Relaxed structures: BaTiS3

Hydrostatic pressure was applied to BaTiS3. The atoms and the lattice relaxed at each pressure.

BaTiS3 (P63/mmc), at 1.5 GPa, relaxed in PBE (Quantum ESPRESSO):
{"group": "P6_3/mmc", "cell": {"a": 6.707, "c": 5.79}, "sites": [["Ba", "2d", "1/3", "2/3", 0.75], ["S", "6h", 0.1675, 0.335, 0.25], ["Ti", "2a", 0, 0, 0]]}

BaTiS3 (P63/mmc), at 3 GPa, relaxed in PBE (Quantum ESPRESSO):
{"group": "P6_3/mmc", "cell": {"a": 6.64, "c": 5.742}, "sites": [["Ba", "2d", "1/3", "2/3", 0.75], ["S", "6h", 0.1691, 0.3382, 0.25], ["Ti", "2a", 0, 0, 0]]}

BaTiS3 (P63/mmc), at 4.5 GPa, relaxed in PBE (Quantum ESPRESSO):
{"group": "P6_3/mmc", "cell": {"a": 6.583, "c": 5.698}, "sites": [["Ba", "2d", "1/3", "2/3", 0.75], ["S", "6h", 0.1704, 0.3409, 0.25], ["Ti", "2a", 0, 0, 0]]}

BaTiS3 (P63/mmc), at 6 GPa, relaxed in PBE (Quantum ESPRESSO):
{"group": "P6_3/mmc", "cell": {"a": 6.53, "c": 5.659}, "sites": [["Ba", "2d", "1/3", "2/3", 0.75], ["S", "6h", 0.1716, 0.3433, 0.25], ["Ti", "2a", 0, 0, 0]]}
